Monoclinic Cd3Zn3S2Se4 from first principles

The starting structure is that of ZnSe (F-43m), with 1/3 of the Se replaced by S and 1/2 of the Zn replaced by Cd in one ordered arrangement.

How was it computed?
r2SCAN: meta-GGA DFT (VASP), gave the structure
HSE06: hybrid DFT (VASP), at the r2SCAN geometry
PBEsol: plane-wave DFT (VASP), relaxed for itself

Computing times, on virtual CPUs of a shared Intel Xeon server
Method | k-points | One run
r2SCAN (VASP) | 4×6×3 | not given
r2SCAN (GPAW) | 4×6×3 | 12 min on 8 CPUs
PBEsol (VASP) | 4×6×3 | not given
GLLB-SC (GPAW) | 4×6×3 | 2.6 min on 2 CPUs
MGGAC (VASP) | 4×6×3 | not given
HSE06 (VASP) | 2×4×2 | not given
DD-r2SCANH (VASP) | 2×4×2 | not given
One run is the wall time to compute the 12-atom cell from scratch, at fixed geometry with those k-points, plus any analysis of its bands, orbitals and charges, which differs between methods. One run of DD-r2SCANH (VASP) leaves out the run for its permittivity.

The formation energy's elemental references include the S8 molecule.

What does the calculation predict?
Property | Method and value
Band gap (eV) | r2SCAN gives 1.23, HSE06 gives 1.76, PBEsol gives 0.67
Formation energy (eV/atom) | r2SCAN gives −0.796, PBEsol gives −0.618
Volume per atom (Å³) | r2SCAN gives 24.54, PBEsol gives 24.05
Harmonic-mean electron mass (m_e) | r2SCAN gives 0.127, PBEsol gives 0.086

In r2SCAN the gap is direct; the valence edge is mainly Se p; the conduction edge is mainly Zn s, Se s and Cd s.

What is known of its stability?
At 0 K, the machine-learned potential PET-MAD-S 1.6 finds no imaginary vibration in a supercell of 24 atoms.

Where are the atoms?
The crystal is monoclinic, Pm (No. 6), with a = 7.107 Å, b = 4.091 Å, c = 10.129 Å, β = 90.3°. Its sites are S 1a (0.982, 0, 0.7665), 1b (0.832, 1/2, 0.0675); Zn 1a (0.985, 0, 0.9971), 1a (0.678, 0, 0.6772), 1b (0.511, 1/2, 0.9943); Se 1a (0.332, 0, 0.0631), 1a (0.672, 0, 0.4343), 1b (0.165, 1/2, 0.4227), 1b (0.517, 1/2, 0.7531); Cd 1a (0.340, 0, 0.3237), 1b (0.830, 1/2, 0.3185), 1b (0.158, 1/2, 0.6820).